Relaxed structures: Be16PO15

A second P atom was put on O sites at different distances from the first, in P-doped BeO. All runs used one cell of 32 atoms, in which the atoms and the lattice relaxed.

Be16PO15 (Cm), spin-polarized, relaxed in r2SCAN:
{"group": "Cm", "cell": {"a": 8.983, "b": 10.897, "c": 6.559, "beta": 133.08}, "sites": [["Be", "2a", 0.2956, 0, 0.663], ["Be", "2a", 0.3268, 0.5, 0.6626], ["Be", "2a", 0.4032, 0, 0.2766], ["Be", "2a", 0.4068, 0.5, 0.326], ["Be", "4b", 0.0836, 0.3726, 0.1608], ["Be", "4b", 0.0886, 0.1242, 0.1714], ["Be", "4b", 0.1567, 0.1264, 0.8263], ["Be", "4b", 0.207, 0.3565, 0.8778], ["Be", "4b", 0.3348, 0.2468, 0.6669], ["Be", "4b", 0.4235, 0.2446, 0.3422], ["O", "2a", 0.0166, 0, 0.6612], ["O", "2a", 0.0853, 0, 0.3194], ["O", "2a", 0.107, 0.5, 0.3133], ["O", "4b", 0.0235, 0.2526, 0.6689], ["O", "4b", 0.1091, 0.2504, 0.3375], ["O", "4b", 0.2649, 0.1266, 0.1502], ["O", "4b", 0.2808, 0.367, 0.1816], ["O", "4b", 0.3442, 0.1288, 0.8351], ["O", "4b", 0.3681, 0.3701, 0.8409], ["P", "2a", 0.0135, 0.5, 0.6584]]}

Be16PO15 (Cm), spin-polarized, relaxed in PBEsol:
{"group": "Cm", "cell": {"a": 8.983, "b": 10.889, "c": 6.561, "beta": 133.1}, "sites": [["Be", "2a", 0.094, 0, 0.6745], ["Be", "2a", 0.0964, 0.5, 0.7237], ["Be", "2a", 0.1745, 0, 0.3377], ["Be", "2a", 0.2051, 0.5, 0.3373], ["Be", "4b", 0.0762, 0.2559, 0.6577], ["Be", "4b", 0.1652, 0.2535, 0.3335], ["Be", "4b", 0.2925, 0.1436, 0.1217], ["Be", "4b", 0.3438, 0.3737, 0.1739], ["Be", "4b", 0.4109, 0.3759, 0.8278], ["Be", "4b", 0.4166, 0.1275, 0.84], ["O", "2a", 0.3928, 0, 0.6865], ["O", "2a", 0.4147, 0.5, 0.6805], ["O", "2a", 0.4838, 0.5, 0.3392], ["O", "4b", 0.1314, 0.1298, 0.159], ["O", "4b", 0.1558, 0.3712, 0.1646], ["O", "4b", 0.2192, 0.1331, 0.818], ["O", "4b", 0.235, 0.3734, 0.8496], ["O", "4b", 0.3909, 0.2496, 0.6626], ["O", "4b", 0.4768, 0.2469, 0.3315], ["P", "2a", 0.4863, 0, 0.3411]]}

Be16PO15 (Cm), spin-polarized, relaxed in HSE06:
{"group": "Cm", "cell": {"a": 8.96, "b": 10.871, "c": 6.544, "beta": 133.07}, "sites": [["Be", "2a", 0.0935, 0, 0.6742], ["Be", "2a", 0.0969, 0.5, 0.7241], ["Be", "2a", 0.1734, 0, 0.3374], ["Be", "2a", 0.2052, 0.5, 0.337], ["Be", "4b", 0.0764, 0.2555, 0.6577], ["Be", "4b", 0.1652, 0.2534, 0.3331], ["Be", "4b", 0.2926, 0.1437, 0.1218], ["Be", "4b", 0.3436, 0.3735, 0.1738], ["Be", "4b", 0.4113, 0.3758, 0.8284], ["Be", "4b", 0.4165, 0.1274, 0.8394], ["O", "2a", 0.3929, 0, 0.6864], ["O", "2a", 0.4146, 0.5, 0.6805], ["O", "2a", 0.4834, 0.5, 0.339], ["O", "4b", 0.1317, 0.1298, 0.1591], ["O", "4b", 0.1558, 0.3712, 0.1648], ["O", "4b", 0.2192, 0.133, 0.8184], ["O", "4b", 0.235, 0.3734, 0.8497], ["O", "4b", 0.3908, 0.2496, 0.6625], ["O", "4b", 0.4764, 0.2472, 0.3311], ["P", "2a", 0.4868, 0, 0.3418]]}

Be8PO7 (Cm), close pair, relaxed in r2SCAN:
{"group": "Cm", "cell": {"a": 9.247, "b": 10.81, "c": 6.75, "beta": 132.95}, "sites": [["Be", "2a", 0.0244, 0, 0.8212], ["Be", "2a", 0.0351, 0.5, 0.8358], ["Be", "2a", 0.3633, 0, 0.0595], ["Be", "2a", 0.4793, 0.5, 0.1835], ["Be", "4b", 0.04, 0.2483, 0.8366], ["Be", "4b", 0.2075, 0.1314, 0.6577], ["Be", "4b", 0.2184, 0.3793, 0.72], ["Be", "4b", 0.2911, 0.1287, 0.3327], ["Be", "4b", 0.3262, 0.3774, 0.3339], ["Be", "4b", 0.4372, 0.2533, 0.1397], ["O", "2a", 0.2396, 0, 0.1476], ["O", "2a", 0.2972, 0.5, 0.1686], ["O", "2a", 0.3293, 0, 0.7929], ["O", "2a", 0.3692, 0.5, 0.8721], ["O", "4b", 0.0165, 0.3752, 0.6819], ["O", "4b", 0.0338, 0.1266, 0.6745], ["O", "4b", 0.1073, 0.1329, 0.3364], ["O", "4b", 0.2702, 0.2499, 0.1593], ["O", "4b", 0.3546, 0.2536, 0.8389], ["P", "4b", 0.1164, 0.4015, 0.3478]]}

Be8PO7 (Cm), close pair, relaxed in PBEsol:
{"group": "Cm", "cell": {"a": 9.239, "b": 10.804, "c": 6.753, "beta": 133.08}, "sites": [["Be", "2a", 0.0228, 0, 0.819], ["Be", "2a", 0.0376, 0.5, 0.84], ["Be", "2a", 0.362, 0, 0.0582], ["Be", "2a", 0.4799, 0.5, 0.1839], ["Be", "4b", 0.0398, 0.2481, 0.8369], ["Be", "4b", 0.2081, 0.1316, 0.658], ["Be", "4b", 0.2175, 0.3794, 0.72], ["Be", "4b", 0.2927, 0.1285, 0.3343], ["Be", "4b", 0.3268, 0.3772, 0.3341], ["Be", "4b", 0.4371, 0.2533, 0.1395], ["O", "2a", 0.2392, 0, 0.1482], ["O", "2a", 0.2952, 0.5, 0.1662], ["O", "2a", 0.3301, 0, 0.7927], ["O", "2a", 0.3684, 0.5, 0.8713], ["O", "4b", 0.016, 0.3751, 0.6812], ["O", "4b", 0.034, 0.1264, 0.6745], ["O", "4b", 0.1072, 0.1332, 0.3365], ["O", "4b", 0.2698, 0.2497, 0.1589], ["O", "4b", 0.3547, 0.2537, 0.8384], ["P", "4b", 0.1167, 0.4012, 0.3481]]}

Be8PO7 (Cm), close pair, relaxed in HSE06:
{"group": "Cm", "cell": {"a": 9.221, "b": 10.785, "c": 6.736, "beta": 132.97}, "sites": [["Be", "2a", 0.0238, 0, 0.8203], ["Be", "2a", 0.0358, 0.5, 0.8367], ["Be", "2a", 0.3626, 0, 0.0588], ["Be", "2a", 0.4795, 0.5, 0.1836], ["Be", "4b", 0.04, 0.2483, 0.8366], ["Be", "4b", 0.2078, 0.1315, 0.6579], ["Be", "4b", 0.2182, 0.3794, 0.7203], ["Be", "4b", 0.2914, 0.1287, 0.3329], ["Be", "4b", 0.3267, 0.3774, 0.334], ["Be", "4b", 0.4368, 0.2533, 0.1393], ["O", "2a", 0.2397, 0, 0.1479], ["O", "2a", 0.2966, 0.5, 0.1679], ["O", "2a", 0.3298, 0, 0.7934], ["O", "2a", 0.3689, 0.5, 0.8718], ["O", "4b", 0.0163, 0.3751, 0.6816], ["O", "4b", 0.0339, 0.1265, 0.6746], ["O", "4b", 0.1071, 0.133, 0.3364], ["O", "4b", 0.2701, 0.2499, 0.1592], ["O", "4b", 0.3545, 0.2536, 0.8388], ["P", "4b", 0.1167, 0.4014, 0.3482]]}

Be8PO7 (Cc), middle pair, spin-polarized, relaxed in r2SCAN:
{"group": "Cc", "cell": {"a": 9.208, "b": 9.84, "c": 7.178, "beta": 129.8}, "sites": [["Be", "4a", 0.0038, 0.1723, 0.5112], ["Be", "4a", 0.1196, 0.0884, 0.2469], ["Be", "4a", 0.1256, 0.447, 0.7088], ["Be", "4a", 0.2449, 0.3353, 0.4985], ["Be", "4a", 0.2689, 0.1384, 0.0068], ["Be", "4a", 0.3695, 0.0842, 0.7463], ["Be", "4a", 0.412, 0.435, 0.2844], ["Be", "4a", 0.4608, 0.1729, 0.4852], ["O", "4a", 0.0494, 0.4101, 0.2424], ["O", "4a", 0.0773, 0.0699, 0.7588], ["O", "4a", 0.1883, 0.1714, 0.5021], ["O", "4a", 0.3005, 0.0746, 0.2452], ["O", "4a", 0.3267, 0.4117, 0.7599], ["O", "4a", 0.4257, 0.3401, 0.4996], ["O", "4a", 0.4515, 0.154, 0.0029], ["P", "4a", 0.1877, 0.3282, 0.001]]}

Be8PO7 (Cc), middle pair, spin-polarized, relaxed in PBEsol:
{"group": "Cc", "cell": {"a": 9.213, "b": 9.833, "c": 7.166, "beta": 129.94}, "sites": [["Be", "4a", 0.0401, 0.3266, 0.0155], ["Be", "4a", 0.0869, 0.065, 0.2144], ["Be", "4a", 0.1307, 0.4158, 0.7537], ["Be", "4a", 0.2296, 0.3613, 0.4915], ["Be", "4a", 0.2561, 0.1646, 0.0025], ["Be", "4a", 0.3725, 0.0519, 0.7894], ["Be", "4a", 0.3804, 0.4114, 0.253], ["Be", "4a", 0.4962, 0.3273, 0.9875], ["O", "4a", 0.0478, 0.3453, 0.4955], ["O", "4a", 0.0755, 0.1596, 0.0027], ["O", "4a", 0.1725, 0.0881, 0.7405], ["O", "4a", 0.1998, 0.4259, 0.2546], ["O", "4a", 0.3119, 0.3286, 0.9982], ["O", "4a", 0.4228, 0.4295, 0.7417], ["O", "4a", 0.4513, 0.0907, 0.2578], ["P", "4a", 0.3139, 0.1713, 0.5016]]}

Be8PO7 (Cc), middle pair, spin-polarized, relaxed in HSE06:
{"group": "Cc", "cell": {"a": 9.186, "b": 9.817, "c": 7.159, "beta": 129.86}, "sites": [["Be", "4a", 0.0038, 0.1724, 0.5116], ["Be", "4a", 0.1194, 0.0885, 0.2467], ["Be", "4a", 0.1262, 0.4475, 0.7089], ["Be", "4a", 0.2446, 0.3354, 0.4981], ["Be", "4a", 0.2695, 0.1381, 0.0073], ["Be", "4a", 0.3695, 0.0842, 0.7466], ["Be", "4a", 0.4125, 0.4353, 0.2848], ["Be", "4a", 0.4601, 0.173, 0.4853], ["O", "4a", 0.0493, 0.4101, 0.2424], ["O", "4a", 0.0772, 0.0701, 0.7585], ["O", "4a", 0.1884, 0.1714, 0.502], ["O", "4a", 0.3005, 0.0744, 0.2453], ["O", "4a", 0.3269, 0.4119, 0.7597], ["O", "4a", 0.4253, 0.3402, 0.4987], ["O", "4a", 0.4519, 0.1542, 0.0037], ["P", "4a", 0.187, 0.328, 0.0003]]}

Be8PO7 (Cm), far pair, spin-polarized, relaxed in r2SCAN (doubtful):
{"group": "Cm", "cell": {"a": 9.111, "b": 11.077, "c": 6.732, "beta": 132.56}, "sites": [["Be", "2a", 0.2831, 0, 0.6656], ["Be", "2a", 0.2832, 0.5, 0.6651], ["Be", "2a", 0.394, 0, 0.2691], ["Be", "2a", 0.3941, 0.5, 0.2691], ["Be", "4b", 0.0877, 0.1266, 0.1652], ["Be", "4b", 0.0878, 0.3733, 0.1655], ["Be", "4b", 0.198, 0.3565, 0.8709], ["Be", "4b", 0.198, 0.1438, 0.871], ["Be", "4b", 0.3377, 0.25, 0.6698], ["Be", "4b", 0.4293, 0.25, 0.3471], ["O", "2a", 0.0824, 0, 0.2899], ["O", "2a", 0.0827, 0.5, 0.2906], ["O", "4b", 0.0261, 0.25, 0.6704], ["O", "4b", 0.1148, 0.2499, 0.3446], ["O", "4b", 0.2741, 0.3658, 0.1646], ["O", "4b", 0.2741, 0.1343, 0.1646], ["O", "4b", 0.3604, 0.3652, 0.8464], ["O", "4b", 0.3606, 0.1349, 0.8468], ["P", "2a", 0.0034, 0.5, 0.6482], ["P", "2a", 0.004, 0, 0.6485]]}

Be8PO7 (Cm), far pair, spin-polarized, relaxed in PBEsol:
{"group": "Cm", "cell": {"a": 9.122, "b": 11.01, "c": 6.737, "beta": 132.6}, "sites": [["Be", "2a", 0.1177, 0.5, 0.3377], ["Be", "2a", 0.1179, 0, 0.3378], ["Be", "2a", 0.125, 0.5, 0.7311], ["Be", "2a", 0.1251, 0, 0.7312], ["Be", "4b", 0.0826, 0.25, 0.6526], ["Be", "4b", 0.1685, 0.25, 0.3309], ["Be", "4b", 0.3271, 0.1434, 0.1286], ["Be", "4b", 0.3272, 0.3568, 0.1286], ["Be", "4b", 0.4226, 0.1267, 0.8343], ["Be", "4b", 0.4226, 0.3733, 0.8344], ["O", "2a", 0.291, 0, 0.707], ["O", "2a", 0.2911, 0.5, 0.7072], ["O", "4b", 0.0139, 0.3653, 0.1527], ["O", "4b", 0.014, 0.1346, 0.1529], ["O", "4b", 0.1091, 0.1342, 0.8351], ["O", "4b", 0.1091, 0.3658, 0.8351], ["O", "4b", 0.2703, 0.25, 0.6554], ["O", "4b", 0.3563, 0.2501, 0.3317], ["P", "2a", 0.3547, 0.5, 0.3519], ["P", "2a", 0.3548, 0, 0.3518]]}
